Relaxed structures: HoCu2Si2

One point defect at a time was put into HoCu2Si2: Si vacancy; Ho vacancy; O interstitial. The perfect cell has 25 atoms. Its lattice was held, and the atoms relaxed.

HoCu2Si2 (I4/mmm), spin-polarized, relaxed in r2SCAN (VASP):
{"group": "I4/mmm", "cell": {"a": 3.949, "c": 9.913}, "sites": [["Cu", "4d", 0, 0.5, 0.25], ["Ho", "2a", 0, 0, 0], ["Si", "4e", 0, 0, 0.382]]}

A neutral Ho vacancy in HoCu2Si2 (I4/mmm), 25-atom cell, spin-polarized, relaxed in PBEsol (our DFT code):
{"group": "I4/m", "cell": {"a": 8.773, "c": 9.882}, "sites": [["Cu", "4d", 0, 0.5, 0.25], ["Cu", "16i", 0.1017, 0.2016, 0.2531], ["Ho", "8h", 0.1017, 0.6991, 0.5], ["Si", "4e", 0, 0, 0.3823], ["Si", "16i", 0.0962, 0.7046, 0.1176]]}

A neutral Ho vacancy in HoCu2Si2 (I4/mmm), 25-atom cell, spin-polarized, relaxed in r2SCAN (VASP):
{"group": "I4/m", "cell": {"a": 8.83, "c": 9.913}, "sites": [["Cu", "4d", 0, 0.5, 0.25], ["Cu", "16i", 0.1012, 0.2017, 0.2529], ["Ho", "8h", 0.1022, 0.6995, 0.5], ["Si", "4e", 0, 0, 0.3825], ["Si", "16i", 0.0968, 0.7046, 0.1169]]}
